Relaxed structures: ZnRh2O4

One point defect at a time was put into ZnRh2O4: O vacancy; Rh-on-Zn antisite; Rh vacancy. The perfect cell has 56 atoms. Its lattice was held, and the atoms relaxed.

A neutral O vacancy in ZnRh2O4 (Fd-3m), 56-atom cell, relaxed in PBE:
{"group": "R3m", "cell": {"a": 12.177, "c": 14.913}, "sites": [["O", "3a", 0, 0, 0.1354], ["O", "9b", 0.0001, 0.5001, 0.614], ["O", "9b", 0.0021, 0.501, 0.1376], ["O", "9b", 0.076, 0.1519, 0.288], ["O", "9b", 0.09, 0.1801, 0.7941], ["O", "9b", 0.1495, 0.0747, 0.4637], ["O", "9b", 0.1816, 0.0908, 0.9548], ["O", "18c", 0.0132, 0.2559, 0.6222], ["O", "18c", 0.0901, 0.4092, 0.7951], ["Rh", "3a", 0, 0, 0.375], ["Rh", "9b", 0.0008, 0.5004, 0.3751], ["Rh", "9b", 0.0789, 0.1578, 0.5444], ["Rh", "9b", 0.1667, 0.0834, 0.208], ["Rh", "18c", 0.0834, 0.416, 0.5417], ["Zn", "3a", 0, 0, 0.7298], ["Zn", "3a", 0, 0, 0.9983], ["Zn", "9b", 0.0001, 0.5, 0.0016], ["Zn", "9b", 0.0015, 0.5007, 0.7498]]}

A neutral Rh-on-Zn antisite in ZnRh2O4 (Fd-3m), 56-atom cell, spin-polarized, relaxed in PBE:
{"group": "P-43m", "cell": {"a": 8.61}, "sites": [["O", "4e", 0.1411, 0.1411, 0.8589], ["O", "4e", 0.3854, 0.3854, 0.3854], ["O", "12i", 0.1136, 0.1136, 0.3847], ["O", "12i", 0.1366, 0.3653, 0.6347], ["Rh", "1a", 0, 0, 0], ["Rh", "4e", 0.3755, 0.3755, 0.6245], ["Rh", "12i", 0.1258, 0.1258, 0.6241], ["Zn", "3c", 0, 0.5, 0.5], ["Zn", "4e", 0.249, 0.249, 0.249]]}

A neutral Rh vacancy in ZnRh2O4 (Fd-3m), 56-atom cell, spin-polarized, relaxed in PBE:
{"group": "R-3m", "cell": {"a": 12.177, "c": 14.913}, "sites": [["O", "6c", 0, 0, 0.2608], ["O", "18h", 0.0006, 0.5003, 0.2597], ["O", "18h", 0.0803, 0.1606, 0.4011], ["O", "18h", 0.0907, 0.1814, 0.9204], ["O", "36i", 0.0151, 0.2572, 0.746], ["Rh", "9d", 0, 0.5, 0.5], ["Rh", "18f", 0, 0.2503, 0], ["Rh", "18h", 0.0825, 0.1649, 0.6641], ["Zn", "6c", 0, 0, 0.1245], ["Zn", "18h", 0.0017, 0.5009, 0.1221]]}
